Relaxed structures: Al2PAs

The amount of Te in strained Al2PAs was varied, by putting it in place of one As atom in cells of 36 and 16 atoms. In each cell the atoms and the lattice normal to the strained plane relaxed.

Al2PAs (Cm), under -3.6% of biaxial strain in the (11-20) plane ({110} on the underlying cubic axes), relaxed in PBEsol (VASP):
{"group": "Cm", "cell": {"a": 6.581, "b": 4.048, "c": 6.583, "beta": 109.47}, "sites": [["Al", "2a", 0.0004, 0.5, 0.4892], ["Al", "2a", 0.0054, 0, 0.0052], ["As", "2a", 0.121, 0.5, 0.8763], ["P", "2a", 0.1232, 0, 0.3793]]}

Te substituting for As in Al2PAs (Cm), under -3.6% of biaxial strain in the (11-20) plane ({110} on the underlying cubic axes), 11.1% Te, relaxed in PBEsol (VASP):
36
Lattice="-5.4861 -3.1025 -6.1344 -5.4861 -3.1025 6.1344 -8.776 6.205 0" pbc="T T T"
Al -8.704 -3.102 -4.091
P -8.815 -0.759 -4.094
Al -6.606 -0.035 -4.095
As -13.162 2.335 -4.13
Al -5.601 -3.073 -2.234
As -12.069 -0.746 -2.065
P -9.902 2.327 -2.062
P -7.756 -3.869 -2.048
As -5.517 -0.713 -2.042
Al -16.364 -0.001 -2.047
Al -9.775 -0.017 -2.046
Al -7.695 3.048 -2.041
As -10.994 -3.834 0
Al -15.292 -3.123 0
Al -8.705 -3.097 0
P -15.422 -0.774 0
P -8.825 -0.763 0
P -2.233 -0.737 0
Al -13.178 -0.238 0
Al -6.624 -0.044 0
As -6.609 2.342 0
Te -13.197 2.366 0
Al -10.69 3.162 0
Al -8.795 6.191 0
P -7.756 -3.869 2.048
As -5.517 -0.713 2.042
Al -16.364 -0.001 2.047
Al -9.775 -0.017 2.046
Al -7.695 3.048 2.041
As -12.069 -0.746 2.065
P -9.902 2.327 2.062
Al -5.601 -3.073 2.234
Al -8.704 -3.102 4.091
P -8.815 -0.759 4.094
Al -6.606 -0.035 4.095
As -13.162 2.335 4.13

Te substituting for As in Al2PAs (Cm), under -3.6% of biaxial strain in the (11-20) plane ({110} on the underlying cubic axes), 25% Te, relaxed in PBEsol (VASP):
16
Lattice="-4.3895 -6.205 0 -2.1933 6.205 4.1512 -2.1933 6.205 -4.1512" pbc="T T T"
As -5.505 -0.716 -2.061
P -3.358 2.338 -2.066
Al -5.389 6.2 -2.058
Al -3.39 9.325 -1.883
Te -4.437 -3.828 0
P -2.289 -0.729 0
As -6.535 2.302 0
Al -4.254 3.113 0
P -4.457 5.45 0
Al -2.234 6.111 0
Al -6.301 9.368 0
Al -4.412 12.175 0
Al -3.39 9.325 1.883
As -5.505 -0.716 2.061
P -3.358 2.338 2.066
Al -5.389 6.2 2.058
